Relaxed structures: Sc3Cu

In Sc3Cu, one Cu atom in 8 was replaced by Li, Ni or Zn. All runs used one cell of 32 atoms, in which the atoms and the lattice relaxed.

Sc3Cu (Pnma), relaxed in r2SCAN+rVV10:
{"group": "Pnma", "cell": {"a": 6.219, "b": 8.778, "c": 6.058}, "sites": [["Cu", "4c", 0.0517, 0.75, 0.4758], ["Sc", "4c", 0.0149, 0.25, 0.1106], ["Sc", "8d", 0.2144, 0.0562, 0.7112]]}

Sc3Cu (Pnma), relaxed in HSE06:
{"group": "Pnma", "cell": {"a": 6.257, "b": 8.82, "c": 6.115}, "sites": [["Cu", "4c", 0.0413, 0.75, 0.4788], ["Sc", "4c", 0.014, 0.25, 0.1108], ["Sc", "8d", 0.2219, 0.0571, 0.7178]]}

Li substituting for Cu in Sc3Cu (Pnma), 1 in 8, relaxed in r2SCAN:
32
Lattice="-6.2528 0 -6.1 6.2604 0 -6.1078 0 -8.8263 0" pbc="T T T"
Sc 0.083 -6.62 -11.541
Sc -1.349 -3.921 -10.46
Sc -1.349 -0.492 -10.46
Cu 0.328 -2.207 -9.319
Cu -0.311 -6.62 -9.011
Sc -3.212 -2.207 -8.474
Sc 3.012 -2.207 -8.486
Sc 1.311 -8.359 -7.903
Sc 1.311 -4.88 -7.903
Sc 4.522 -8.396 -7.453
Sc 4.522 -4.844 -7.453
Sc -1.783 -8.341 -7.38
Sc -1.783 -4.898 -7.38
Sc -0.094 -2.207 -6.795
Cu -3.438 -6.62 -6.249
Li 2.952 -6.62 -6.17
Cu -2.814 -2.207 -5.966
Cu 3.447 -2.207 -5.965
Sc 0.017 -6.62 -5.394
Sc -4.469 -3.919 -4.821
Sc 1.77 -3.895 -4.793
Sc -4.469 -0.494 -4.821
Sc 1.77 -0.518 -4.793
Sc -1.357 -3.889 -4.356
Sc -1.357 -0.524 -4.356
Sc -3.033 -6.62 -3.725
Sc 3.265 -6.62 -3.653
Cu 0.312 -2.207 -3.183
Cu -0.34 -6.62 -2.876
Sc 1.359 -8.321 -1.759
Sc 1.359 -4.918 -1.759
Sc -0.059 -2.207 -0.671

Li substituting for Cu in Sc3Cu (Pnma), 1 in 8, relaxed in PBEsol:
32
Lattice="-6.1604 0 -6.0577 6.1683 0 -6.0657 0 -8.6871 0" pbc="T T T"
Sc 0.056 -6.515 -11.483
Sc -1.32 -3.878 -10.387
Sc -1.32 -0.466 -10.387
Cu 0.326 -2.172 -9.238
Cu -0.31 -6.515 -8.96
Sc 2.989 -2.172 -8.456
Sc -3.144 -2.172 -8.44
Sc 1.285 -8.249 -7.847
Sc 1.285 -4.781 -7.847
Sc 4.447 -8.29 -7.404
Sc 4.447 -4.74 -7.404
Sc -1.764 -8.233 -7.333
Sc -1.764 -4.797 -7.333
Sc -0.068 -2.172 -6.719
Cu -3.388 -6.515 -6.19
Li 2.914 -6.515 -6.129
Cu -2.773 -2.172 -5.936
Cu 3.397 -2.172 -5.937
Sc -0.007 -6.515 -5.388
Sc -4.396 -3.883 -4.784
Sc 1.749 -3.858 -4.754
Sc -4.396 -0.461 -4.784
Sc 1.749 -0.485 -4.754
Sc -1.329 -3.85 -4.324
Sc -1.329 -0.493 -4.324
Sc -3.007 -6.515 -3.672
Sc 3.187 -6.515 -3.606
Cu 0.31 -2.172 -3.147
Cu -0.33 -6.515 -2.876
Sc 1.331 -8.21 -1.745
Sc 1.331 -4.821 -1.745
Sc -0.032 -2.172 -0.641

Li substituting for Cu in Sc3Cu (Pnma), 1 in 8, relaxed in r2SCAN+rVV10:
32
Lattice="-6.2261 0 -6.0844 6.233 0 -6.0913 0 -8.7929 0" pbc="T T T"
Sc 0.082 -6.595 -11.514
Sc -1.347 -3.91 -10.436
Sc -1.347 -0.486 -10.436
Cu 0.316 -2.198 -9.288
Cu -0.302 -6.595 -8.992
Sc -3.196 -2.198 -8.458
Sc 3.004 -2.198 -8.468
Sc 1.31 -8.331 -7.877
Sc 1.31 -4.858 -7.877
Sc 4.505 -8.366 -7.436
Sc -1.772 -8.314 -7.366
Sc -1.772 -4.875 -7.366
Sc 4.505 -4.823 -7.436
Sc -0.091 -2.198 -6.771
Cu -3.413 -6.595 -6.227
Li 2.946 -6.595 -6.152
Cu -2.812 -2.198 -5.955
Cu 3.423 -2.198 -5.953
Sc 0.013 -6.595 -5.387
Sc -4.454 -3.908 -4.803
Sc 1.756 -3.885 -4.776
Sc -4.454 -0.488 -4.803
Sc 1.756 -0.512 -4.776
Sc -1.356 -3.879 -4.348
Sc -1.356 -0.517 -4.348
Sc -3.025 -6.595 -3.709
Sc 3.245 -6.595 -3.643
Cu 0.3 -2.198 -3.169
Cu -0.327 -6.595 -2.875
Sc 1.357 -8.294 -1.75
Sc 1.357 -4.896 -1.75
Sc -0.054 -2.198 -0.663

Li substituting for Cu in Sc3Cu (Pnma), 1 in 8, relaxed in HSE06:
32
Lattice="-6.2717 0 -6.1474 6.2726 0 -6.1482 0 -8.8097 0" pbc="T T T"
Sc 0.075 -6.607 -11.619
Sc -1.416 -3.907 -10.59
Sc -1.416 -0.498 -10.59
Cu 0.237 -2.202 -9.352
Cu -0.238 -6.607 -9.098
Sc -3.218 -2.202 -8.547
Sc 3.035 -2.202 -8.545
Sc 1.381 -8.327 -7.897
Sc 1.381 -4.888 -7.897
Sc 4.584 -8.354 -7.55
Sc -1.731 -8.32 -7.498
Sc -1.731 -4.894 -7.498
Sc 4.584 -4.861 -7.55
Sc -0.079 -2.202 -6.833
Cu -3.356 -6.607 -6.263
Li 2.997 -6.607 -6.202
Cu -2.913 -2.202 -6.039
Cu 3.361 -2.202 -6.025
Sc 0.003 -6.607 -5.452
Sc -4.543 -3.904 -4.797
Sc 1.711 -3.898 -4.774
Sc -4.543 -0.501 -4.797
Sc 1.711 -0.507 -4.774
Sc -1.424 -3.88 -4.443
Sc -1.424 -0.525 -4.443
Sc -3.049 -6.607 -3.743
Sc 3.248 -6.607 -3.701
Cu 0.223 -2.202 -3.186
Cu -0.235 -6.607 -2.937
Sc 1.424 -8.3 -1.709
Sc 1.424 -4.915 -1.709
Sc -0.048 -2.202 -0.673

Ni substituting for Cu in Sc3Cu (Pnma), 1 in 8, relaxed in r2SCAN:
32
Lattice="-6.258 0 -6.0628 6.2485 0 -6.0533 0 -8.8167 0" pbc="T T T"
Sc 0.127 -6.613 -11.436
Sc -1.312 -3.902 -10.332
Sc -1.312 -0.506 -10.332
Cu 0.369 -2.204 -9.244
Cu -0.38 -6.613 -8.944
Sc -3.245 -2.204 -8.411
Sc 3.045 -2.204 -8.404
Sc 1.325 -8.293 -7.813
Sc 1.325 -4.932 -7.813
Sc -1.824 -8.309 -7.323
Sc 4.394 -8.276 -7.265
Sc -1.824 -4.916 -7.323
Sc 4.394 -4.949 -7.265
Sc -0.112 -2.204 -6.734
Ni 2.684 -6.613 -6.263
Cu -3.492 -6.613 -6.212
Cu -2.755 -2.204 -5.895
Cu 3.493 -2.204 -5.887
Sc 0.167 -6.613 -5.392
Sc -4.439 -3.904 -4.8
Sc 1.82 -3.915 -4.816
Sc -4.439 -0.504 -4.8
Sc 1.82 -0.493 -4.816
Sc -1.307 -3.931 -4.28
Sc -1.307 -0.478 -4.28
Sc 3.214 -6.613 -3.774
Sc -3.035 -6.613 -3.696
Cu 0.358 -2.204 -3.197
Cu -0.377 -6.613 -2.874
Sc 1.294 -8.319 -1.779
Sc 1.294 -4.906 -1.779
Sc -0.115 -2.204 -0.68

Ni substituting for Cu in Sc3Cu (Pnma), 1 in 8, relaxed in PBEsol:
32
Lattice="-6.1628 0 -6.0311 6.1445 0 -6.0124 0 -8.6687 0" pbc="T T T"
Sc 0.081 -6.501 -11.391
Sc -1.3 -3.867 -10.275
Sc -1.3 -0.467 -10.275
Cu 0.344 -2.167 -9.171
Cu -0.372 -6.501 -8.898
Sc -3.171 -2.167 -8.391
Sc 3.017 -2.167 -8.382
Sc 1.294 -8.181 -7.764
Sc 1.294 -4.822 -7.764
Sc -1.8 -8.19 -7.283
Sc -1.8 -4.813 -7.283
Sc 4.318 -8.159 -7.225
Sc 4.318 -4.844 -7.225
Sc -0.087 -2.167 -6.664
Cu -3.442 -6.501 -6.166
Ni 2.659 -6.501 -6.191
Cu -2.721 -2.167 -5.878
Cu 3.424 -2.167 -5.869
Sc 0.139 -6.501 -5.402
Sc -4.372 -3.86 -4.773
Sc 1.791 -3.875 -4.783
Sc -4.372 -0.474 -4.773
Sc 1.791 -0.459 -4.783
Sc -1.287 -3.891 -4.261
Sc -1.287 -0.443 -4.261
Sc -3.018 -6.501 -3.656
Sc 3.129 -6.501 -3.707
Cu 0.342 -2.167 -3.16
Cu -0.356 -6.501 -2.882
Sc 1.271 -8.205 -1.759
Sc 1.271 -4.798 -1.759
Sc -0.094 -2.167 -0.645

Ni substituting for Cu in Sc3Cu (Pnma), 1 in 8, relaxed in r2SCAN+rVV10:
32
Lattice="-6.2302 0 -6.0519 6.2159 0 -6.0376 0 -8.7809 0" pbc="T T T"
Sc 0.115 -6.586 -11.418
Sc -1.315 -3.892 -10.315
Sc -1.315 -0.499 -10.315
Cu 0.35 -2.195 -9.216
Cu -0.369 -6.586 -8.93
Sc -3.228 -2.195 -8.402
Sc 3.03 -2.195 -8.391
Sc 1.32 -8.265 -7.791
Sc 1.32 -4.906 -7.791
Sc -1.812 -8.282 -7.312
Sc 4.376 -8.248 -7.252
Sc -1.812 -4.89 -7.312
Sc 4.376 -4.923 -7.252
Sc -0.106 -2.195 -6.712
Cu -3.467 -6.586 -6.195
Ni 2.681 -6.586 -6.238
Cu -2.755 -2.195 -5.89
Cu 3.462 -2.195 -5.879
Sc 0.155 -6.586 -5.388
Sc -4.425 -3.893 -4.787
Sc 1.805 -3.907 -4.8
Sc -4.425 -0.497 -4.787
Sc 1.805 -0.484 -4.8
Sc -1.307 -3.919 -4.276
Sc -1.307 -0.471 -4.276
Sc 3.193 -6.586 -3.754
Sc -3.025 -6.586 -3.684
Cu 0.344 -2.195 -3.184
Cu -0.364 -6.586 -2.874
Sc 1.292 -8.291 -1.769
Sc 1.292 -4.881 -1.769
Sc -0.11 -2.195 -0.672

Ni substituting for Cu in Sc3Cu (Pnma), 1 in 8, relaxed in HSE06:
32
Lattice="-6.2726 0 -6.0961 6.2604 0 -6.0838 0 -8.8329 0" pbc="T T T"
Sc 0.122 -6.625 -11.509
Sc -1.37 -3.889 -10.43
Sc -1.37 -0.527 -10.43
Cu 0.296 -2.208 -9.269
Cu -0.298 -6.625 -9.015
Sc -3.248 -2.208 -8.452
Sc 3.048 -2.208 -8.451
Sc 1.38 -8.3 -7.804
Sc 1.38 -4.949 -7.804
Sc -1.78 -8.322 -7.4
Sc -1.78 -4.927 -7.4
Sc 4.446 -8.287 -7.335
Sc 4.446 -4.962 -7.335
Sc -0.107 -2.208 -6.762
Ni 2.742 -6.625 -6.3
Cu -3.434 -6.625 -6.224
Cu -2.832 -2.208 -5.94
Cu 3.433 -2.208 -5.939
Sc 0.16 -6.625 -5.413
Sc -4.5 -3.911 -4.788
Sc 1.771 -3.912 -4.797
Sc -4.5 -0.505 -4.788
Sc 1.771 -0.504 -4.797
Sc -1.362 -3.93 -4.335
Sc -1.362 -0.487 -4.335
Sc 3.219 -6.625 -3.811
Sc -3.047 -6.625 -3.711
Cu 0.295 -2.208 -3.2
Cu -0.316 -6.625 -2.901
Sc 1.351 -8.322 -1.757
Sc 1.351 -4.927 -1.757
Sc -0.101 -2.208 -0.691

Zn substituting for Cu in Sc3Cu (Pnma), 1 in 8, relaxed in r2SCAN:
32
Lattice="-6.2518 0 -6.0713 6.2699 0 -6.0896 0 -8.8225 0" pbc="T T T"
Sc 0.099 -6.617 -11.486
Sc -1.319 -3.911 -10.4
Sc -1.319 -0.5 -10.4
Cu 0.355 -2.206 -9.28
Cu -0.325 -6.617 -8.962
Sc -3.208 -2.206 -8.439
Sc 3.041 -2.206 -8.447
Sc 1.312 -8.364 -7.875
Sc 1.312 -4.869 -7.875
Sc 4.517 -8.376 -7.41
Sc 4.517 -4.858 -7.41
Sc -1.79 -8.337 -7.344
Sc -1.79 -4.897 -7.344
Sc -0.087 -2.206 -6.763
Cu -3.451 -6.617 -6.225
Zn 2.832 -6.617 -6.218
Cu -2.794 -2.206 -5.929
Cu 3.475 -2.206 -5.928
Sc 0.05 -6.617 -5.382
Sc -4.453 -3.918 -4.802
Sc 1.796 -3.912 -4.797
Sc -4.453 -0.493 -4.802
Sc 1.796 -0.499 -4.797
Sc -1.334 -3.899 -4.327
Sc -1.334 -0.512 -4.327
Sc -3.029 -6.617 -3.709
Sc 3.249 -6.617 -3.646
Cu 0.339 -2.206 -3.189
Cu -0.337 -6.617 -2.87
Sc 1.344 -8.325 -1.759
Sc 1.344 -4.908 -1.759
Sc -0.067 -2.206 -0.674

Zn substituting for Cu in Sc3Cu (Pnma), 1 in 8, relaxed in PBEsol:
32
Lattice="-6.1643 0 -6.0325 6.1814 0 -6.0499 0 -8.6789 0" pbc="T T T"
Sc 0.076 -6.509 -11.442
Sc -1.308 -3.867 -10.339
Sc -1.308 -0.473 -10.339
Cu 0.339 -2.17 -9.204
Cu -0.311 -6.509 -8.922
Sc -3.153 -2.17 -8.414
Sc 3.007 -2.17 -8.423
Sc 1.302 -8.245 -7.816
Sc 1.302 -4.773 -7.816
Sc 4.457 -8.265 -7.365
Sc 4.457 -4.753 -7.365
Sc -1.759 -8.222 -7.301
Sc -1.759 -4.796 -7.301
Sc -0.073 -2.17 -6.691
Cu -3.394 -6.509 -6.164
Zn 2.807 -6.509 -6.162
Cu -2.767 -2.17 -5.908
Cu 3.417 -2.17 -5.909
Sc 0.035 -6.509 -5.376
Sc -4.397 -3.878 -4.767
Sc 1.765 -3.868 -4.762
Sc -4.397 -0.461 -4.767
Sc 1.765 -0.471 -4.762
Sc -1.321 -3.854 -4.303
Sc -1.321 -0.485 -4.303
Sc -2.996 -6.509 -3.653
Sc 3.191 -6.509 -3.596
Cu 0.325 -2.17 -3.151
Cu -0.324 -6.509 -2.868
Sc 1.331 -8.208 -1.744
Sc 1.331 -4.81 -1.744
Sc -0.046 -2.17 -0.643

Zn substituting for Cu in Sc3Cu (Pnma), 1 in 8, relaxed in r2SCAN+rVV10:
32
Lattice="-6.2225 0 -6.0565 6.2412 0 -6.0754 0 -8.7878 0" pbc="T T T"
Sc 0.095 -6.591 -11.465
Sc -1.317 -3.901 -10.38
Sc -1.317 -0.493 -10.38
Cu 0.343 -2.197 -9.252
Cu -0.312 -6.591 -8.947
Sc -3.187 -2.197 -8.425
Sc 3.033 -2.197 -8.433
Sc 1.312 -8.336 -7.851
Sc 1.312 -4.845 -7.851
Sc 4.502 -8.348 -7.398
Sc 4.502 -4.833 -7.398
Sc -1.775 -8.309 -7.331
Sc -1.775 -4.873 -7.331
Sc -0.082 -2.197 -6.741
Cu -3.423 -6.591 -6.202
Zn 2.831 -6.591 -6.2
Cu -2.794 -2.197 -5.922
Cu 3.448 -2.197 -5.921
Sc 0.046 -6.591 -5.375
Sc -4.438 -3.908 -4.785
Sc 1.782 -3.901 -4.78
Sc -4.438 -0.486 -4.785
Sc 1.782 -0.493 -4.78
Sc -1.333 -3.889 -4.322
Sc -1.333 -0.505 -4.322
Sc -3.02 -6.591 -3.692
Sc 3.228 -6.591 -3.633
Cu 0.325 -2.197 -3.174
Cu -0.323 -6.591 -2.87
Sc 1.344 -8.298 -1.749
Sc 1.344 -4.884 -1.749
Sc -0.061 -2.197 -0.666

Zn substituting for Cu in Sc3Cu (Pnma), 1 in 8, relaxed in HSE06:
32
Lattice="-6.2625 0 -6.1218 6.2837 0 -6.1434 0 -8.8288 0" pbc="T T T"
Sc 0.098 -6.622 -11.581
Sc -1.353 -3.905 -10.521
Sc -1.353 -0.509 -10.521
Cu 0.306 -2.207 -9.334
Cu -0.273 -6.622 -9.061
Sc -3.198 -2.207 -8.511
Sc 3.068 -2.207 -8.518
Sc 1.351 -8.364 -7.914
Sc 1.351 -4.879 -7.914
Sc 4.565 -8.371 -7.509
Sc 4.565 -4.872 -7.509
Sc -1.757 -8.334 -7.439
Sc -1.757 -4.909 -7.439
Sc -0.073 -2.207 -6.821
Cu -3.399 -6.622 -6.253
Zn 2.888 -6.622 -6.255
Cu -2.854 -2.207 -6.005
Cu 3.428 -2.207 -6.002
Sc 0.046 -6.622 -5.43
Sc -4.498 -3.908 -4.808
Sc 1.763 -3.905 -4.804
Sc -4.498 -0.506 -4.808
Sc 1.763 -0.509 -4.804
Sc -1.372 -3.897 -4.397
Sc -1.372 -0.518 -4.397
Sc -3.05 -6.622 -3.74
Sc 3.236 -6.622 -3.677
Cu 0.283 -2.207 -3.193
Cu -0.278 -6.622 -2.921
Sc 1.384 -8.326 -1.738
Sc 1.384 -4.917 -1.738
Sc -0.057 -2.207 -0.681
